Crystal record: Pt2IBr2Cl3 (Cc)

Pt2IBr2Cl3 was derived from PtI3 (C2/c) by replacing 33.3% of the I by Br in an ordered pattern, then replacing 75% of the I by Cl in an ordered pattern.

How was it computed?
We optimised the atoms and lattice with plane-wave r2SCAN in VASP, keeping the symmetry. We then ran the hybrid HSE06 (Quantum ESPRESSO) on the result. For comparison we relaxed it with PBEsol (GPAW).

Computing times, on virtual CPUs of a shared Intel Xeon server
Method | k-points | One run
r2SCAN (VASP) | 4×4×2 | not given
r2SCAN (GPAW) | 4×4×2 | 7.2 min on 8 CPUs
PBEsol (GPAW) | 4×4×2 | 3.5 min on 4 CPUs
mBEEF (VASP) | 4×4×2 | not given
B1WC (VASP) | 2×2×1 | not given
HSE06 (Quantum ESPRESSO) | 2×2×1 | not given
One run is the wall time to compute the 16-atom cell from scratch, at fixed geometry with those k-points, plus any analysis of its bands, orbitals and charges, which differs between methods.

Spin-orbit coupling is left out of the properties listed below, though the crystal holds I and Pt. The formation energy's elemental references include the Br2 molecule and the I2 molecule.

Where are the atoms?
Monoclinic, Cc (No. 9), with a = 6.425 Å, b = 11.450 Å, c = 12.519 Å, β = 103.5°
Cl 4a (0.421, 0.7359, 0.3814), 4a (0.085, 0.2603, 0.1269), 4a (0.378, 0.0405, 0.3547)
I 4a (0.122, 0.5759, 0.1355)
Br 4a (0.355, 0.3883, 0.3790), 4a (0.142, 0.0953, 0.6202)
Pt 4a (0.249, 0.2454, 0.5028), 4a (0.497, 0.0972, 0.7495)

What does the calculation predict?
Method | Band gap (eV) | Formation energy (eV/atom) | Volume per atom (Å³) | Harmonic-mean electron mass (m_e)
r2SCAN | 0.99 | −0.505 | 27.98 | 0.679
HSE06 | 1.72 | n/a | n/a | n/a
PBEsol | 0.71 | −0.443 | 26.46 | 0.547

In r2SCAN the gap is direct; the valence edge is mainly I p, Cl p and Pt d; the conduction edge is mainly Pt d and Br p.

What is known of its stability?
At 0 K, the machine-learned potential PET-OMat-S+D3(BJ) finds no imaginary vibration in a supercell of 64 atoms.